AuSi4P2 (C2/m)

AuSi4P2 was built from AuSn4P2 (C2/m) by replacing Sn by Si.

Method
We optimised the atoms and lattice with plane-wave r2SCAN in our DFT code, keeping the symmetry. For comparison we relaxed it with PBEsol (our DFT code), the machine-learned potential SevenNet-0 and SG4 (VASP).

Computing times, on virtual CPUs of a shared AMD EPYC server
Method | k-points | One run
r2SCAN (our DFT code) | 10×6×10 | 76 s on 1 CPU
PBEsol (our DFT code) | 10×6×10 | 49 s on 1 CPU
SG4 (VASP) | 10×6×10 | not given
HSE06 (our DFT code) | 8×5×8 | 48 s on 4 CPUs
SevenNet-0 | n/a | under 1 s on 1 CPU
One run is the wall time to compute the 7-atom cell from scratch, at fixed geometry with those k-points, plus any analysis of its bands, orbitals and charges, which differs between methods.

The formation energy's elemental references include orthorhombic P. SG4 is a GGA for solids, built on the semiclassical atom's expansion to fourth order. The density of states is a broadened average over interpolated bands, and can be 20% or more from the value at the Fermi level itself.

Structure
data_AuSi4P2
_symmetry_space_group_name_H-M 'C2/m'
_symmetry_Int_Tables_number 12
_cell_length_a 13.109
_cell_length_b 3.412
_cell_length_c 6.049
_cell_angle_alpha 90
_cell_angle_beta 112.3
_cell_angle_gamma 90
loop_
_atom_site_label
_atom_site_fract_x
_atom_site_fract_y
_atom_site_fract_z
P1 0.3161 0 0.3423
Si1 0.0728 0 0.6852
Si2 0.647 0 0.2468
Au1 0 0 0

Stability
At 0 K, SevenNet-0 finds no imaginary vibration in a supercell of 14 atoms. In r2SCAN it is unstable against its elements.

Properties
Property | r2SCAN | PBEsol | SevenNet-0 | SG4
Formation energy (eV/atom) | 0.115 | 0.013 | −0.048 | −0.005
Volume per atom (Å³) | 17.88 | 17.37 | 17.16 | 16.99
Bulk modulus (GPa) | n/a | n/a | 117 | n/a
Density of states at E_F (states/eV per atom) | 0.26 | 0.29 | n/a | 0.29

It has no band gap in r2SCAN, and the states at the Fermi level are mainly Si p. It has none in HSE06 either.